Relaxed structures: Sr2CaF6

Films of Sr2CaF6 with (11-20) faces were cut to different thicknesses. Each has the bulk's composition, and bare surfaces. Indices refer to the conventional cell of the ordered crystal (P-3m1). On the cubic axes of the simpler crystal in which Ca and Sr aren't told apart, (11-20) is of the type {110}. The in-plane lattice was held at the bulk's, and all atoms relaxed.

The (11-20) surface of Sr2CaF6 (P-3m1), 7.9 Å film, relaxed in LDA (GPAW):
36
Lattice="9.6109 0 0 0 6.8202 0 0 0 18.8994" pbc="T T F"
F 4.056 1.095 6.444
F 5.555 5.726 6.444
F 2.225 3.444 6.475
F 7.386 3.376 6.475
Sr 6.482 1.131 6.573
F 8.91 1.246 6.599
F 0.701 5.574 6.599
Sr 3.129 5.689 6.573
Ca 0 3.41 6.831
Ca 0 0 8.382
Sr 3.173 2.27 8.358
Sr 6.438 4.55 8.358
F 2.315 0.007 8.46
F 5.633 2.257 8.471
F 3.977 4.563 8.471
F 7.296 6.813 8.46
F 0.752 2.278 8.577
F 8.858 4.542 8.577
F 8.858 1.132 10.322
F 0.752 5.688 10.322
F 3.977 1.153 10.429
F 2.315 3.417 10.439
F 7.296 3.403 10.439
F 5.633 5.667 10.429
Sr 6.438 1.14 10.541
Ca 0 3.41 10.517
Sr 3.173 5.68 10.541
Ca 0 0 12.069
F 0.701 2.164 12.301
Sr 3.129 2.279 12.326
Sr 6.482 4.541 12.326
F 8.91 4.656 12.301
F 2.225 0.034 12.425
F 7.386 6.786 12.425
F 5.555 2.316 12.455
F 4.056 4.505 12.455
